Relaxed structures: ScTaO4

A uniaxial stress strained ScTaO4 along [100]. Positive strain is tensile. Indices refer to the conventional cell of the ordered crystal (P21). The atoms and the rest of the lattice relaxed, so that the only stress is the imposed one.

ScTaO4 (P21), -0.5% uniaxial strain along [100], relaxed in PBE (VASP):
{"group": "P2_1", "cell": {"a": 5.033, "b": 5.104, "c": 5.28, "beta": 99.51}, "sites": [["O", "2a", 0.0508, 0.3151, 0.0852], ["O", "2a", 0.0893, 0.1521, 0.607], ["O", "2a", 0.4391, 0.7659, 0.2123], ["O", "2a", 0.4548, 0.7489, 0.7464], ["Sc", "2a", 0.2748, 0.4635, 0.4601], ["Ta", "2a", 0.2798, 0.0544, 0.9555]]}

ScTaO4 (P21), +0.5% uniaxial strain along [100], relaxed in PBE (VASP):
{"group": "P2_1", "cell": {"a": 5.084, "b": 5.089, "c": 5.272, "beta": 99.89}, "sites": [["O", "2a", 0.0498, 0.3133, 0.0861], ["O", "2a", 0.0886, 0.1532, 0.6074], ["O", "2a", 0.4407, 0.7653, 0.2122], ["O", "2a", 0.4563, 0.7498, 0.7463], ["Sc", "2a", 0.2742, 0.4639, 0.4592], ["Ta", "2a", 0.2792, 0.0546, 0.9555]]}

ScTaO4 (P21), +1% uniaxial strain along [100], relaxed in PBE (VASP):
{"group": "P2_1", "cell": {"a": 5.109, "b": 5.08, "c": 5.271, "beta": 100.08}, "sites": [["O", "2a", 0.0493, 0.3119, 0.0871], ["O", "2a", 0.0878, 0.1544, 0.6082], ["O", "2a", 0.4414, 0.7648, 0.212], ["O", "2a", 0.4569, 0.7503, 0.7461], ["Sc", "2a", 0.2739, 0.464, 0.4588], ["Ta", "2a", 0.2789, 0.0547, 0.9556]]}

ScTaO4 (P21), +1% uniaxial strain along [100], other dimensions held, relaxed in PBE (VASP):
{"group": "P2_1", "cell": {"a": 5.109, "b": 5.096, "c": 5.278, "beta": 99.79}, "sites": [["O", "2a", 0.0492, 0.3116, 0.0871], ["O", "2a", 0.0886, 0.154, 0.6089], ["O", "2a", 0.4416, 0.7652, 0.2113], ["O", "2a", 0.4577, 0.7502, 0.7458], ["Sc", "2a", 0.2734, 0.4641, 0.4589], ["Ta", "2a", 0.279, 0.0549, 0.9559]]}
